Relaxed structures: InSe

The amount of Cr in InSe was varied, by putting it in place of one In atom (site 1 of 2) in cells of 32 and 8 atoms. In each cell the atoms and the lattice relaxed.

InSe (P-6m2), relaxed in vdW-DF-cx (SIESTA):
{"group": "P-6m2", "cell": {"a": 4.057, "c": 16.724}, "sites": [["In", "2g", 0, 0, 0.0836], ["In", "2h", "1/3", "2/3", 0.4164], ["Se", "2g", 0, 0, 0.3386], ["Se", "2i", "2/3", "1/3", 0.1615]]}

Cr substituting for In (site 1 of 2) in InSe (P-6m2), 6.25% Cr, spin-polarized, relaxed in r2SCAN+rVV10 (our DFT code):
{"group": "P3m1", "cell": {"a": 8.042, "c": 16.655}, "sites": [["Cr", "1a", 0, 0, 0.1054], ["In", "1a", 0, 0, 0.9373], ["In", "1c", "2/3", "1/3", 0.4154], ["In", "1c", "2/3", "1/3", 0.5825], ["In", "3d", 0.0003, 0.5001, 0.9128], ["In", "3d", 0.0057, 0.5029, 0.0792], ["In", "3d", 0.1671, 0.3342, 0.5834], ["In", "3d", 0.1676, 0.3351, 0.4161], ["Se", "1a", 0, 0, 0.3416], ["Se", "1a", 0, 0, 0.6583], ["Se", "1b", "1/3", "2/3", 0.1592], ["Se", "1b", "1/3", "2/3", 0.8369], ["Se", "3d", 0.3202, 0.1601, 0.8449], ["Se", "3d", 0.3312, 0.1656, 0.1528], ["Se", "3d", 0.5001, 0.0001, 0.3395], ["Se", "3d", 0.5006, 0.0013, 0.6592]]}

Cr substituting for In (site 1 of 2) in InSe (P-6m2), 6.25% Cr, spin-polarized, relaxed in rVV10 (our DFT code):
{"group": "P3m1", "cell": {"a": 8.212, "c": 16.604}, "sites": [["Cr", "1a", 0, 0, 0.1084], ["In", "1a", 0, 0, 0.9405], ["In", "1c", "2/3", "1/3", 0.4139], ["In", "1c", "2/3", "1/3", 0.5844], ["In", "3d", 0.0068, 0.5034, 0.0799], ["In", "3d", 0.1674, 0.3349, 0.5852], ["In", "3d", 0.168, 0.3359, 0.4145], ["In", "3d", 0.5005, 0.001, 0.9099], ["Se", "1a", 0, 0, 0.3392], ["Se", "1a", 0, 0, 0.6614], ["Se", "1b", "1/3", "2/3", 0.1625], ["Se", "1b", "1/3", "2/3", 0.8335], ["Se", "3d", 0.3171, 0.1585, 0.8422], ["Se", "3d", 0.3239, 0.162, 0.1549], ["Se", "3d", 0.5004, 0.0007, 0.3359], ["Se", "3d", 0.5008, 0.0017, 0.6629]]}

Cr substituting for In (site 1 of 2) in InSe (P-6m2), 6.25% Cr, spin-polarized, relaxed in BEEF-vdW (VASP):
{"group": "P3m1", "cell": {"a": 8.241, "c": 17.815}, "sites": [["Cr", "1a", 0, 0, 0.1007], ["In", "1a", 0, 0, 0.9409], ["In", "1c", "2/3", "1/3", 0.4195], ["In", "1c", "2/3", "1/3", 0.5798], ["In", "3d", 0.0002, 0.5001, 0.9159], ["In", "3d", 0.0075, 0.5037, 0.0755], ["In", "3d", 0.1669, 0.3337, 0.5801], ["In", "3d", 0.1671, 0.3342, 0.4197], ["Se", "1a", 0, 0, 0.3486], ["Se", "1a", 0, 0, 0.6514], ["Se", "1b", "1/3", "2/3", 0.1524], ["Se", "1b", "1/3", "2/3", 0.8441], ["Se", "3d", 0.3205, 0.1602, 0.8524], ["Se", "3d", 0.3251, 0.1625, 0.1447], ["Se", "3d", 0.5002, 0.0003, 0.3476], ["Se", "3d", 0.5003, 0.0006, 0.6518]]}

Cr substituting for In (site 1 of 2) in InSe (P-6m2), 6.25% Cr, spin-polarized, relaxed in vdW-DF-cx (SIESTA):
{"group": "P3m1", "cell": {"a": 8.102, "c": 16.558}, "sites": [["Cr", "1a", 0, 0, 0.1085], ["In", "1a", 0, 0, 0.941], ["In", "1c", "2/3", "1/3", 0.4145], ["In", "1c", "2/3", "1/3", 0.5831], ["In", "3d", 0.0063, 0.5032, 0.0791], ["In", "3d", 0.1674, 0.3347, 0.5841], ["In", "3d", 0.1678, 0.3357, 0.4152], ["In", "3d", 0.5004, 0.0008, 0.9111], ["Se", "1a", 0, 0, 0.3382], ["Se", "1a", 0, 0, 0.6614], ["Se", "1b", "1/3", "2/3", 0.1625], ["Se", "1b", "1/3", "2/3", 0.8334], ["Se", "3d", 0.3168, 0.1584, 0.8421], ["Se", "3d", 0.328, 0.164, 0.1558], ["Se", "3d", 0.5003, 0.0005, 0.3356], ["Se", "3d", 0.5008, 0.0016, 0.6628]]}

Cr substituting for In (site 1 of 2) in InSe (P-6m2), 25% Cr, spin-polarized, relaxed in r2SCAN+rVV10 (our DFT code):
8
Lattice="4.1194 0 0 -2.0597 3.5675 0 0 0 14.9316" pbc="T T T"
Se 2.06 1.189 1.819
Cr 0 0 1.942
Se 0 0 4.651
In 0 2.378 5.893
In 0 2.378 8.694
Se 0 0 9.875
Se 2.06 1.189 12.791
In 0 0 14.061

Cr substituting for In (site 1 of 2) in InSe (P-6m2), 25% Cr, spin-polarized, relaxed in rVV10 (our DFT code):
8
Lattice="4.191 0 0 -2.0955 3.6295 0 0 0 14.9675" pbc="T T T"
Se 2.096 1.21 1.807
Cr 0 0 1.942
Se 0 0 4.619
In 0 2.42 5.913
In 0 2.42 8.777
Se 0 0 9.982
Se 2.096 1.21 12.758
In 0 0 14.072

Cr substituting for In (site 1 of 2) in InSe (P-6m2), 25% Cr, spin-polarized, relaxed in BEEF-vdW (VASP):
8
Lattice="4.2092 0 0 -2.1046 3.6453 0 0 0 15.5728" pbc="T T T"
Se 2.105 1.215 1.94
Cr 0 0 2.058
Se 0 0 4.826
In 0 2.43 6.097
In 0 2.43 8.982
Se 0 0 10.185
Se 2.105 1.215 13.457
In 0 0 14.747

Cr substituting for In (site 1 of 2) in InSe (P-6m2), 25% Cr, spin-polarized, relaxed in vdW-DF-cx (SIESTA):
8
Lattice="4.1472 0 0 -2.0736 3.5916 0 0 0 14.8538" pbc="T T T"
Se 2.074 1.197 1.773
Cr 0 0 1.928
Se 0 0 4.583
In 0 2.394 5.876
In 0 2.394 8.699
Se 0 0 9.918
Se 2.074 1.197 12.662
In 0 0 13.977
